Relaxed structures: Zn2SSe

Biaxial strain was applied to Zn2SSe in the (0001) plane. Positive strain is tensile. The atoms and the rest of the lattice relaxed, so that the only stress is the imposed one.

Zn2SSe (P3m1), relaxed in PBE (GPAW):
{"group": "P3m1", "cell": {"a": 3.945, "c": 19.38}, "sites": [["S", "1b", "1/3", "2/3", 0.2898], ["S", "1b", "1/3", "2/3", 0.9562], ["S", "1c", "2/3", "1/3", 0.7965], ["Se", "1a", 0, 0, 0.1223], ["Se", "1a", 0, 0, 0.629], ["Se", "1c", "2/3", "1/3", 0.4554], ["Zn", "1a", 0, 0, 0.5013], ["Zn", "1a", 0, 0, 0.9941], ["Zn", "1b", "1/3", "2/3", 0.1684], ["Zn", "1b", "1/3", "2/3", 0.8344], ["Zn", "1c", "2/3", "1/3", 0.3275], ["Zn", "1c", "2/3", "1/3", 0.6751]]}

Zn2SSe (P3m1), -1% biaxial strain in the (0001) plane, relaxed in PBE (GPAW):
{"group": "P3m1", "cell": {"a": 3.906, "c": 19.495}, "sites": [["S", "1b", "1/3", "2/3", 0.2893], ["S", "1b", "1/3", "2/3", 0.9558], ["S", "1c", "2/3", "1/3", 0.7961], ["Se", "1a", 0, 0, 0.1217], ["Se", "1a", 0, 0, 0.6285], ["Se", "1c", "2/3", "1/3", 0.4549], ["Zn", "1a", 0, 0, 0.5018], ["Zn", "1a", 0, 0, 0.9945], ["Zn", "1b", "1/3", "2/3", 0.1689], ["Zn", "1b", "1/3", "2/3", 0.8348], ["Zn", "1c", "2/3", "1/3", 0.3278], ["Zn", "1c", "2/3", "1/3", 0.6757]]}

Zn2SSe (P3m1), +1% biaxial strain in the (0001) plane, relaxed in PBE (GPAW):
{"group": "P3m1", "cell": {"a": 3.985, "c": 19.267}, "sites": [["S", "1b", "1/3", "2/3", 0.2902], ["S", "1b", "1/3", "2/3", 0.9566], ["S", "1c", "2/3", "1/3", 0.7968], ["Se", "1a", 0, 0, 0.1228], ["Se", "1a", 0, 0, 0.6295], ["Se", "1c", "2/3", "1/3", 0.4559], ["Zn", "1a", 0, 0, 0.5008], ["Zn", "1a", 0, 0, 0.9938], ["Zn", "1b", "1/3", "2/3", 0.1679], ["Zn", "1b", "1/3", "2/3", 0.834], ["Zn", "1c", "2/3", "1/3", 0.3271], ["Zn", "1c", "2/3", "1/3", 0.6746]]}

Zn2SSe (P3m1), +2% biaxial strain in the (0001) plane, relaxed in PBE (GPAW):
{"group": "P3m1", "cell": {"a": 4.024, "c": 19.158}, "sites": [["S", "1b", "1/3", "2/3", 0.2905], ["S", "1b", "1/3", "2/3", 0.957], ["S", "1c", "2/3", "1/3", 0.7972], ["Se", "1a", 0, 0, 0.1232], ["Se", "1a", 0, 0, 0.6299], ["Se", "1c", "2/3", "1/3", 0.4563], ["Zn", "1a", 0, 0, 0.5004], ["Zn", "1a", 0, 0, 0.9935], ["Zn", "1b", "1/3", "2/3", 0.1675], ["Zn", "1b", "1/3", "2/3", 0.8337], ["Zn", "1c", "2/3", "1/3", 0.3268], ["Zn", "1c", "2/3", "1/3", 0.6742]]}

Zn2SSe (P3m1), +2% biaxial strain in the (0001) plane, other dimensions held, relaxed in PBE (GPAW):
{"group": "P3m1", "cell": {"a": 4.024, "c": 19.38}, "sites": [["S", "1b", "1/3", "2/3", 0.2901], ["S", "1b", "1/3", "2/3", 0.9566], ["S", "1c", "2/3", "1/3", 0.7967], ["Se", "1a", 0, 0, 0.123], ["Se", "1a", 0, 0, 0.6296], ["Se", "1c", "2/3", "1/3", 0.456], ["Zn", "1a", 0, 0, 0.5007], ["Zn", "1a", 0, 0, 0.9938], ["Zn", "1b", "1/3", "2/3", 0.1678], ["Zn", "1b", "1/3", "2/3", 0.834], ["Zn", "1c", "2/3", "1/3", 0.3271], ["Zn", "1c", "2/3", "1/3", 0.6744]]}
